Relaxed structures: FeRhNi2

One point defect at a time was put into FeRhNi2: Ni-on-Fe antisite; Rh vacancy. The perfect cell has 36 atoms. Its lattice was held, and the atoms relaxed.

FeRhNi2 (I4/mmm), spin-polarized, relaxed in r2SCAN:
{"group": "I4/mmm", "cell": {"a": 3.599, "c": 7.331}, "sites": [["Fe", "2a", 0, 0, 0], ["Ni", "4d", 0, 0.5, 0.25], ["Rh", "2b", 0, 0, 0.5]]}

A neutral Ni-on-Fe antisite in FeRhNi2 (I4/mmm), 36-atom cell, spin-polarized, relaxed in r2SCAN:
{"group": "I4/mmm", "cell": {"a": 10.798, "c": 7.331}, "sites": [["Fe", "8h", 0.1671, 0.1671, 0.5], ["Fe", "8i", 0, 0.3344, 0], ["Ni", "2a", 0, 0, 0], ["Ni", "4d", 0, 0.5, 0.25], ["Ni", "16k", 0.1668, 0.3332, 0.25], ["Ni", "16n", 0, 0.1659, 0.2485], ["Rh", "2b", 0, 0, 0.5], ["Rh", "8h", 0.1664, 0.1664, 0], ["Rh", "8j", 0, 0.332, 0.5]]}

A neutral Ni-on-Fe antisite in FeRhNi2 (I4/mmm), 36-atom cell, spin-polarized, relaxed in PBEsol:
{"group": "I4/mmm", "cell": {"a": 10.696, "c": 7.286}, "sites": [["Fe", "8h", 0.1672, 0.1672, 0.5], ["Fe", "8i", 0, 0.334, 0], ["Ni", "2a", 0, 0, 0], ["Ni", "4d", 0, 0.5, 0.25], ["Ni", "16k", 0.1667, 0.3333, 0.25], ["Ni", "16n", 0, 0.1661, 0.2489], ["Rh", "2b", 0, 0, 0.5], ["Rh", "8h", 0.1671, 0.1671, 0], ["Rh", "8j", 0, 0.3321, 0.5]]}

A neutral Rh vacancy in FeRhNi2 (I4/mmm), 36-atom cell, spin-polarized, relaxed in r2SCAN:
{"group": "I4/mmm", "cell": {"a": 10.798, "c": 7.331}, "sites": [["Fe", "2a", 0, 0, 0], ["Fe", "8h", 0.1593, 0.1593, 0.5], ["Fe", "8i", 0, 0.3328, 0], ["Ni", "4d", 0, 0.5, 0.25], ["Ni", "16k", 0.167, 0.333, 0.25], ["Ni", "16n", 0, 0.1662, 0.2498], ["Rh", "8h", 0.1682, 0.1682, 0], ["Rh", "8j", 0, 0.3314, 0.5]]}

A neutral Rh vacancy in FeRhNi2 (I4/mmm), 36-atom cell, spin-polarized, relaxed in PBEsol:
{"group": "I4/mmm", "cell": {"a": 10.696, "c": 7.286}, "sites": [["Fe", "2a", 0, 0, 0], ["Fe", "8h", 0.1589, 0.1589, 0.5], ["Fe", "8i", 0, 0.3324, 0], ["Ni", "4d", 0, 0.5, 0.25], ["Ni", "16k", 0.1669, 0.3331, 0.25], ["Ni", "16n", 0, 0.1656, 0.2502], ["Rh", "8h", 0.1683, 0.1683, 0], ["Rh", "8j", 0, 0.3315, 0.5]]}
